Tetragonal BaAu2GaGe from first principles

The starting structure is a calculated one from the Alexandria database (agm005016530).

Method
The geometry is from r2SCAN (our DFT code, 500 eV cutoff) under symmetry constraints. Values from PBEsol (our DFT code), the machine-learned potential SevenNet-0 and the hybrid HSE06 (our DFT code) follow a separate relaxation.

Computing times, on virtual CPUs of a shared AMD EPYC server
Method | k-points | One run
r2SCAN (our DFT code) | 9×9×9 | 82 s on 1 CPU
r2SCAN (VASP) | 9×9×9 | not given
PBEsol (our DFT code) | 9×9×9 | 45 s on 1 CPU
LAK (VASP) | 9×9×9 | not given
HSE06 (our DFT code) | 9×9×9 | 84 s on 8 CPUs
SevenNet-0 | n/a | under 1 s on 1 CPU
One run is the wall time to compute the 5-atom cell from scratch, at fixed geometry with those k-points, plus any analysis of its bands, orbitals and charges, which differs between methods.

HSE06 tends to make a metal's bands too wide and its moments too large, so a GGA is often nearer to measurement. The density of states is a broadened average over interpolated bands, and can be 20% or more from the value at the Fermi level itself. The k-mesh alone can make changes of about 3% in the density of states, so its trend here is hardly resolved.

Structure
The crystal is tetragonal, I-4m2 (No. 119), with a = 4.624 Å, c = 10.839 Å. Its sites are Ga 2c (0, 1/2, 1/4); Ge 2d (1/2, 0, 1/4); Ba 2a (0, 0, 0); Au 4e (0, 0, 0.3657).

Properties
Property | r2SCAN | PBEsol | SevenNet-0 | HSE06
Formation energy (eV/atom) | −0.554 | −0.551 | −0.565 | −0.505
Bulk modulus (GPa) | n/a | 75 | 64 | 64
Density of states within 0.4 eV of E_F (states/eV per atom) | 0.44 | 0.47 | n/a | 0.40
Shear modulus (GPa) | n/a | 26 | 15 | 26

Stability
At 0 K, PBEsol finds no imaginary vibration at the zone centre.